TaMoN (R3m)

The starting structure is that of Mo2N (R-3m), with 1/2 of the Mo replaced by Ta in one ordered arrangement.

Structure relaxed by PBE in the program VASP. Relaxed separately: the machine-learned potential PET-OMAD-S.

Computing times, on virtual CPUs of a shared server
Method | k-points | One run
PBE (VASP) | 15×15×15 | 1.7 min on 1 CPU
r2SCAN (VASP) | 15×15×15 | 3.9 min on 1 CPU
PET-OMAD-S | n/a | under 1 s on 1 CPU
One run is the wall time to compute the 3-atom cell from scratch, at fixed geometry with those k-points, plus any analysis of its bands, orbitals and charges, which differs between methods.

The plasma energy is the unscreened one, from the bands' slopes on the Fermi surface, which was sampled on a fine grid of its own, and not on the k-mesh. It is not the plasmon's energy, which is shifted by transitions between bands. Among metals that have been measured, Drude fits to optical data mostly come within 10% of such values for simple and noble metals. They are up to about 40% lower for transition metals and their compounds, and lower still for strongly correlated ones. The mean over directions is a root mean square. Spin-orbit coupling can matter with Ta: in tests on metals with 5d elements, it lowered the plasma energy by 5% typically and 17% at most. The product ρλ of resistivity and mean free path follows from the Fermi surface alone, which was sampled on a fine grid of its own, and not on the k-mesh. It assumes one mean free path λ for all electrons, and gives neither ρ nor λ by itself. The smaller it is, the less resistivity a thin film's or wire's surfaces add. As a guide to real films it is rough: among metals that have been measured, fits to resistivity against thickness match it for some, and are larger for most, at times tenfold. The mean over directions is a harmonic one. Spin-orbit coupling can matter with Ta: in tests on W and Pt, it raised ρλ by 10 to 25%.

data_TaMoN
_symmetry_space_group_name_H-M 'R3m'
_symmetry_Int_Tables_number 160
_cell_length_a 2.964
_cell_length_b 2.964
_cell_length_c 15.184
_cell_angle_alpha 90
_cell_angle_beta 90
_cell_angle_gamma 120
loop_
_atom_site_label
_atom_site_fract_x
_atom_site_fract_y
_atom_site_fract_z
N1 0 0 0.9983
Mo1 0 0 0.2468
Ta1 0 0 0.755

At 0 K, PBE finds no imaginary vibration at the zone centre.

Method | Formation energy (eV/atom) | Volume per atom (Å³) | Drude plasma energy (mean over directions), in eV | Resistivity times mean free path, ρλ (mean over directions), in 10⁻¹⁶ Ω m²
PBE | −0.482 | 12.84 | 4.61 | 9.5
PET-OMAD-S | −0.672 | 12.39 | n/a | n/a

It has no band gap in PBE, and the states at the Fermi level are mainly Mo d and Ta d.